In5B2Sb7 (I-4m2)

In5B2Sb7 was derived from In5Ga2As7 (I-4m2; itself made from InAs by substitution) by replacing As by Sb, then replacing Ga by B.

The DFT code relaxed the cell in r2SCAN, with the DFT code's soft PAW datasets, plane waves to 500 eV, Gaussian smearing of 0.1 eV. That geometry also served for the hybrid HSE06. A copy was also relaxed with PBEsol and the machine-learned potential PET-OMat-S.

Computing times, on virtual CPUs of a shared Intel Xeon server
Method | k-points | One run
r2SCAN | 7×7×7 | 4 min on 4 CPUs
PBEsol | 7×7×7 | 1.7 min on 4 CPUs
HSE06 | 7×7×7 | 4.3 min on 16 CPUs
PET-OMat-S | n/a | under 1 s on 1 CPU
One run is the wall time to compute the 14-atom cell from scratch, at fixed geometry with those k-points, plus any analysis of its bands, orbitals and charges, which differs between methods.

HSE06 tends to make a metal's bands too wide and its moments too large, so a GGA is often nearer to measurement. The density of states is a broadened average over interpolated bands, and can be 20% or more from the value at the Fermi level itself.

The crystal is tetragonal (I-4m2). Its primitive cell in extended XYZ format, in Å:
14
Lattice="0 -4.3234 0 -4.3234 0 0 2.1617 -2.1617 -22.3603" pbc="T T T"
B -2.162 -4.323 -17.648
B -2.162 -4.323 -4.713
Sb 0 -4.323 -12.935
Sb -2.162 -2.162 -16.457
Sb 0 -4.323 -18.84
Sb 0 0 0
Sb -2.162 -2.162 -3.52
Sb 0 -4.323 -5.904
Sb -2.162 -2.162 -9.425
In 0 -2.162 -14.684
In 0 -2.162 -20.612
In 0 -2.162 -1.748
In 0 -2.162 -7.677
In -2.162 -4.323 -11.18

Method | Formation energy (eV/atom) | Volume per atom (Å³) | Bulk modulus (GPa) | Density of states within 0.4 eV of E_F (states/eV per atom)
r2SCAN | 0.133 | 29.85 | n/a | 0.13
HSE06 | n/a | n/a | n/a | 0.07
PBEsol | 0.253 | 29.22 | n/a | 0.17
PET-OMat-S | 0.217 | 30.60 | 47 | n/a

It has no band gap in r2SCAN. It has none in HSE06 either.

At 0 K, PET-OMat-S finds no imaginary vibration in a supercell of 56 atoms. In r2SCAN it is unstable against its elements.